Lu4Te5S (Pm)

This crystal was built from Sc2Te3 (P21/m) by replacing Sc by Lu, then replacing 16.7% of the Te by S in an ordered pattern.

Our DFT code relaxed the cell in HSE06, with our DFT code's soft PAW datasets, plane waves to 420 eV, Gaussian smearing of 0.02 eV, and energies, forces and stresses corrected to twice the k-points along each axis by r2SCAN's change. A copy was also relaxed with r2SCAN (our DFT code) and the machine-learned potential PET-MAD-S 1.6.

Computing times, on virtual CPUs of a shared AMD EPYC server
Method | k-points | One run
HSE06 (our DFT code) | 3×5×2 | 2 min on 2 CPUs
r2SCAN (our DFT code) | 3×6×2 | 92 s on 1 CPU
r2SCAN+D3(BJ) (VASP) | 3×6×2 | not given
DD-RSH-CAM (VASP) | 2×3×1 | not given
PET-MAD-S 1.6 | n/a | under 1 s on 1 CPU
One run is the wall time to compute the 10-atom cell from scratch, at fixed geometry with those k-points, plus any analysis of its bands, orbitals and charges, which differs between methods. One run of DD-RSH-CAM (VASP) leaves out the run for its permittivity. Semilocal runs correct the energies, forces and stresses of HSE06 (our DFT code) for a coarse k-mesh, and a single run's time leaves them out.

Spin-orbit coupling is left out of the properties listed below, though the crystal holds Te. The formation energy's elemental references include the S8 molecule. The HSE06 k-mesh is coarse, which can put its gap about 0.05 eV off.

Property | Method and value
Band gap (eV) | HSE06 gives 1.50, r2SCAN gives 1.15
Formation energy (eV/atom) | HSE06 gives −1.651, r2SCAN gives −1.654, PET-MAD-S 1.6 gives −1.666
Volume per atom (Å³) | HSE06 gives 32.57, r2SCAN gives 32.26, PET-MAD-S 1.6 gives 31.94
Bulk modulus (GPa) | PET-MAD-S 1.6 gives 35

Local-orbital PBEsol in the program CP2K disagrees on the band gap, giving 0.46 eV. PBEsol in our DFT code disagrees on the band gap, giving 0.51 eV.

At 0 K, HSE06 finds no imaginary vibration at the zone centre. Its HSE06 energy of mixing from Lu2Te3 and Lu2S3 in the P21/m structure is +6 meV/atom.

The crystal is monoclinic (Pm). Its primitive cell in fractional coordinates:
a, b, c = 7.337, 4.244, 10.854 Å; α, β, γ = 90°, 105.52°, 90°
Lu 0.1628 0.75 0.1542
Lu 0.8892 0.25 0.8514
Lu 0.2589 0.75 0.5117
Lu 0.6952 0.25 0.4681
S 0.4907 0.75 0.3571
Te 0.482 0.25 0.6721
Te 0.767 0.75 0.9963
Te 0.2861 0.25 0.0096
Te 0.9494 0.75 0.6475
Te 0.0186 0.25 0.3321